Relaxed structures: CaMg4Rh

One point defect at a time was put into CaMg4Rh: Ca vacancy; Ca-on-Rh antisite; O interstitial. The perfect cell has 48 atoms. Its lattice was held, and the atoms relaxed.

A neutral Ca vacancy in CaMg4Rh (Pmma), 48-atom cell, relaxed in r2SCAN:
{"group": "Fmm2", "cell": {"a": 16.976, "b": 17.356, "c": 15.011}, "sites": [["Ca", "4a", 0, 0, 0.1713], ["Ca", "8b", 0.25, 0.25, 0.0789], ["Ca", "8c", 0, 0.2452, 0.0783], ["Ca", "8d", 0.2487, 0, 0.1711], ["Mg", "8c", 0, 0.1257, 0.3743], ["Mg", "8c", 0, 0.1262, 0.8768], ["Mg", "8d", 0.1221, 0, 0.8542], ["Mg", "8d", 0.1246, 0, 0.3555], ["Mg", "16e", 0.1202, 0.0881, 0.5278], ["Mg", "16e", 0.1226, 0.161, 0.725], ["Mg", "16e", 0.1255, 0.1601, 0.2248], ["Mg", "16e", 0.1257, 0.2499, 0.3946], ["Mg", "16e", 0.1262, 0.0889, 0.0242], ["Mg", "16e", 0.2494, 0.1239, 0.8744], ["Rh", "4a", 0, 0, 0.4648], ["Rh", "4a", 0, 0, 0.9742], ["Rh", "8b", 0.25, 0.25, 0.2769], ["Rh", "8c", 0, 0.2487, 0.277], ["Rh", "8d", 0.247, 0, 0.475]]}

A neutral Ca vacancy in CaMg4Rh (Pmma), 48-atom cell, relaxed in PBEsol:
{"group": "Fmm2", "cell": {"a": 16.873, "b": 17.293, "c": 14.909}, "sites": [["Ca", "4a", 0, 0, 0.1711], ["Ca", "8b", 0.25, 0.25, 0.0793], ["Ca", "8c", 0, 0.2453, 0.0788], ["Ca", "8d", 0.2487, 0, 0.1707], ["Mg", "8c", 0, 0.1257, 0.3738], ["Mg", "8c", 0, 0.1259, 0.8763], ["Mg", "8d", 0.1225, 0, 0.8536], ["Mg", "8d", 0.1248, 0, 0.3545], ["Mg", "16e", 0.1197, 0.0882, 0.5291], ["Mg", "16e", 0.1228, 0.1605, 0.724], ["Mg", "16e", 0.1255, 0.25, 0.3952], ["Mg", "16e", 0.1256, 0.1597, 0.2238], ["Mg", "16e", 0.1261, 0.0893, 0.0254], ["Mg", "16e", 0.2496, 0.124, 0.8747], ["Rh", "4a", 0, 0, 0.4648], ["Rh", "4a", 0, 0, 0.975], ["Rh", "8b", 0.25, 0.25, 0.2763], ["Rh", "8c", 0, 0.2489, 0.2761], ["Rh", "8d", 0.2472, 0, 0.4757]]}

A neutral Ca-on-Rh antisite in CaMg4Rh (Pmma), 48-atom cell, relaxed in r2SCAN:
{"group": "Fmm2", "cell": {"a": 16.976, "b": 17.356, "c": 15.011}, "sites": [["Ca", "4a", 0, 0, 0.1734], ["Ca", "4a", 0, 0, 0.507], ["Ca", "4a", 0, 0, 0.711], ["Ca", "8b", 0.25, 0.25, 0.0802], ["Ca", "8c", 0, 0.2435, 0.5756], ["Ca", "8d", 0.2463, 0, 0.6708], ["Mg", "8c", 0, 0.1279, 0.882], ["Mg", "8c", 0, 0.1287, 0.3655], ["Mg", "8d", 0.1264, 0, 0.8625], ["Mg", "8d", 0.1307, 0, 0.3499], ["Mg", "16e", 0.1232, 0.1585, 0.7238], ["Mg", "16e", 0.1241, 0.1615, 0.2225], ["Mg", "16e", 0.1259, 0.0906, 0.0271], ["Mg", "16e", 0.1264, 0.2488, 0.392], ["Mg", "16e", 0.1455, 0.1022, 0.5228], ["Mg", "16e", 0.2469, 0.1248, 0.8684], ["Rh", "4a", 0, 0, 0.9755], ["Rh", "8b", 0.25, 0.25, 0.2717], ["Rh", "8c", 0, 0.2461, 0.773], ["Rh", "8d", 0.249, 0, 0.9721]]}

A neutral Ca-on-Rh antisite in CaMg4Rh (Pmma), 48-atom cell, relaxed in PBEsol:
{"group": "Fmm2", "cell": {"a": 16.873, "b": 17.293, "c": 14.909}, "sites": [["Ca", "4a", 0, 0, 0.173], ["Ca", "4a", 0, 0, 0.5045], ["Ca", "4a", 0, 0, 0.7097], ["Ca", "8b", 0.25, 0.25, 0.0805], ["Ca", "8c", 0, 0.2436, 0.576], ["Ca", "8d", 0.2464, 0, 0.6702], ["Mg", "8c", 0, 0.1276, 0.8818], ["Mg", "8c", 0, 0.1284, 0.3652], ["Mg", "8d", 0.1264, 0, 0.8615], ["Mg", "8d", 0.1308, 0, 0.3488], ["Mg", "16e", 0.1235, 0.158, 0.7232], ["Mg", "16e", 0.1242, 0.1614, 0.2214], ["Mg", "16e", 0.1258, 0.0908, 0.0281], ["Mg", "16e", 0.1262, 0.2489, 0.3928], ["Mg", "16e", 0.1447, 0.1025, 0.5243], ["Mg", "16e", 0.2471, 0.1247, 0.8689], ["Rh", "4a", 0, 0, 0.9763], ["Rh", "8b", 0.25, 0.25, 0.2716], ["Rh", "8c", 0, 0.246, 0.7725], ["Rh", "8d", 0.2492, 0, 0.9727]]}

A neutral O interstitial in CaMg4Rh (Pmma), 48-atom cell, relaxed in r2SCAN:
49
Lattice="0 8.4882 7.5053 0 -8.4882 7.5053 8.678 0 7.5053" pbc="T T T"
Ca 2.29 0.187 3.053
Mg 0.665 -2.079 5.232
Mg 3.743 -2.082 5.229
Mg 3.669 2.122 5.193
Mg 0.566 2.122 5.334
Rh 2.209 -4.235 5.996
Rh 2.162 -0.006 6.097
Rh 2.162 4.25 6.097
Mg 0.031 -4.266 7.481
Mg 0.016 -0.021 7.543
Mg 4.366 0 7.466
Mg 0.016 4.265 7.543
Mg 2.177 -6.366 7.649
Mg 2.199 -2.159 7.8
Mg 2.203 2.122 7.807
Mg 2.199 6.403 7.8
Rh 6.515 0 8.945
Mg 4.989 -2.136 9.736
Mg 8.107 -2.073 9.738
Mg 4.968 2.122 9.722
Mg 8.036 2.122 9.714
Ca 2.203 -0.021 10.534
Ca 2.203 4.265 10.534
Ca 2.29 -4.431 10.558
O 3.365 -6.366 10.738
Ca 6.645 -4.191 11.945
Ca 6.526 0.003 11.933
Ca 6.526 4.241 11.933
Mg 0.665 -2.166 12.737
Mg 3.743 -2.163 12.734
Mg 0.654 2.122 12.684
Mg 3.767 2.122 12.7
Rh 2.209 -0.01 13.501
Mg 6.512 -6.366 14.651
Mg 6.552 -2.134 14.698
Mg 6.53 2.122 14.715
Mg 6.552 6.378 14.698
Mg 4.407 -0.017 14.929
Mg 4.407 4.261 14.929
Mg 4.366 -4.244 14.971
Mg 0.031 0.022 14.986
Rh 6.515 -4.244 16.45
Rh 6.527 -0.004 16.489
Rh 6.527 4.248 16.489
Mg 8.107 -2.171 17.244
Mg 4.989 -2.108 17.241
Mg 5.023 2.122 17.248
Mg 8.082 2.122 17.262
Ca 6.645 -0.053 19.45

A neutral O interstitial in CaMg4Rh (Pmma), 48-atom cell, relaxed in PBEsol:
49
Lattice="0 8.4365 7.4545 0 -8.4365 7.4545 8.6464 0 7.4545" pbc="T T T"
Ca 2.264 0.168 3.03
Mg 3.66 2.109 5.131
Mg 0.655 -2.073 5.183
Mg 3.736 -2.07 5.177
Mg 0.568 2.109 5.269
Rh 2.207 -4.21 5.952
Rh 2.158 -0.007 6.039
Rh 2.158 4.225 6.039
Mg 0.034 -4.241 7.434
Mg 4.352 0.002 7.415
Mg 0.021 -0.019 7.488
Mg 0.021 4.237 7.488
Mg 2.182 -6.327 7.631
Mg 2.194 -2.14 7.756
Mg 2.197 2.109 7.758
Mg 2.194 6.358 7.756
Rh 6.494 0 8.896
Mg 4.963 -2.12 9.687
Mg 8.082 -2.066 9.69
Mg 4.944 2.109 9.673
Mg 8.01 2.109 9.672
Ca 2.264 -4.386 10.484
Ca 2.195 -0.016 10.472
Ca 2.195 4.234 10.472
O 3.286 -6.327 10.607
Ca 6.5 0.001 11.849
Ca 6.5 4.217 11.849
Ca 6.615 -4.172 11.859
Mg 0.655 -2.145 12.638
Mg 3.736 -2.148 12.632
Mg 0.653 2.109 12.598
Mg 3.761 2.109 12.609
Rh 2.207 -0.009 13.407
Mg 6.492 -6.327 14.549
Mg 6.531 -2.121 14.59
Mg 6.513 2.109 14.606
Mg 6.531 6.339 14.59
Mg 4.395 -0.018 14.836
Mg 4.395 4.237 14.836
Mg 4.352 -4.22 14.87
Mg 0.034 0.022 14.888
Rh 6.494 -4.218 16.351
Rh 6.511 -0.006 16.389
Rh 6.511 4.224 16.389
Mg 8.082 -2.152 17.145
Mg 4.963 -2.098 17.141
Mg 5.004 2.109 17.144
Mg 8.065 2.109 17.16
Ca 6.615 -0.046 19.313
